HfV2TiO8 (Pmmm)

HfV2TiO8 was built from HfNb2TiO8 (Pmmm; itself made from NbO2 by substitution) by replacing Nb by V.

How was it computed?
VASP relaxed the cell in PBEsol, with PBE PAW potentials (O, Ti_sv, V_sv, Hf_pv), a 520 eV cutoff, Gaussian smearing of 0.1 eV. A copy was also relaxed with the machine-learned potential MACE-MPA-0.

Computing times, on virtual CPUs of a shared Intel Xeon (Granite Rapids) server
Method | k-points | One run
PBEsol (VASP) | 10×4×4 | not given
HSE06 (our DFT code) | 5×3×3 | 8.6 min on 2 CPUs
MACE-MPA-0 | n/a | under 1 s on 1 CPU
One run is the wall time to compute the 12-atom cell from scratch, at fixed geometry with those k-points, plus any analysis of its bands, orbitals and charges, which differs between methods.

The density of states is a broadened average over interpolated bands, and can be 20% or more from the value at the Fermi level itself. The orbitals' densities at the program's own Fermi level add up to more than the PBEsol density of states. Two such values in three are over 10% too low, and some by half. PBEsol often misses the gap of magnetic compounds like this one. Bulk HfV2TiO8 was computed with parallel spins. At its relaxed geometry under PBEsol, one antiparallel start ends about 60 meV per magnetic atom higher, and no other order was tried.

Where are the atoms?
The crystal is orthorhombic (Pmmm). Its primitive cell in extended XYZ format, in Å:
12
Lattice="2.9644 0 0 0 6.5389 0 0 0 6.5491" pbc="T T T"
O 0 0 1.984
O 1.482 1.896 3.275
O 0 0 4.565
O 1.482 4.643 3.275
O 0 3.269 5.316
O 1.482 5.282 0
O 0 3.269 1.233
O 1.482 1.257 0
Ti 1.482 3.269 0
V 1.482 0 3.275
V 0 0 0
Hf 0 3.269 3.275

What does the calculation predict?
Property | PBEsol | MACE-MPA-0
Formation energy (eV/atom) | −2.845 | n/a
Spin moment per atom (μB) | 0.17 | n/a
Volume per atom (Å³) | 10.58 | 11.09
Bulk modulus (GPa) | n/a | 206
Density of states within 0.4 eV of E_F (states/eV per atom) | 0.41 | n/a

It has no band gap in PBEsol, and the states at the Fermi level are mainly V d. r2SCAN in our DFT code has no result, as it didn't converge within the allowed steps.

What is known of its stability?
At 0 K, MACE-MPA-0 finds it unstable, with imaginary vibration at the zone centre (down to 144i cm⁻¹).